Zr4CN (Cmmm)

The starting structure is that of Ti2N (P4_2/mnm), with Ti replaced by Zr and half of the N replaced by C in one ordered arrangement.

How was it computed?
VASP relaxed the cell in PBEsol, with PBE PAW potentials (C, N, Zr_sv), a 520 eV cutoff, Gaussian smearing of 0.1 eV. A copy was also relaxed with the machine-learned potential PET-MAD-S 1.6.

Computing times, on virtual CPUs of a shared server
Method | k-points | One run
PBEsol (VASP) | 7×7×11 | 4.3 min on 1 CPU
PET-MAD-S 1.6 | n/a | under 1 s on 1 CPU
One run is the wall time to compute the 6-atom cell from scratch, at fixed geometry with those k-points, plus any analysis of its bands, orbitals and charges, which differs between methods.

The density of states is a broadened average over interpolated bands, and can be 20% or more from the value at the Fermi level itself. The formation energy's elemental references include diamond-cubic C.

What does the calculation predict?
Property | Method and value
Formation energy (eV/atom) | PBEsol gives −1.029, PET-MAD-S 1.6 gives −1.093
Volume per atom (Å³) | PBEsol gives 16.20, PET-MAD-S 1.6 gives 16.57
Bulk modulus (GPa) | PBEsol gives 176
Density of states at E_F (states/eV per atom) | PBEsol gives 0.63
Shear modulus (GPa) | PBEsol gives 92
Highest phonon at Γ (cm⁻¹) | PBEsol gives 595, PET-MAD-S 1.6 gives 560

It has no band gap in PBEsol, and the states at the Fermi level are mainly Zr d.

What is known of its stability?
At 0 K, PBEsol finds no imaginary vibration at the zone centre, though PET-MAD-S 1.6 finds it unstable against strain.

Where are the atoms?
The crystal is orthorhombic (Cmmm). Its primitive cell in POSCAR format:
Zr4CN
1.0
3.8186 -3.8306 0
3.8186 3.8306 0
0 0 3.3226
C N Zr
1 1 4
Direct
0.5 0.5 0.5
0 0 0
0.798 0.798 0.5
0.2952 0.7048 0
0.202 0.202 0.5
0.7048 0.2952 0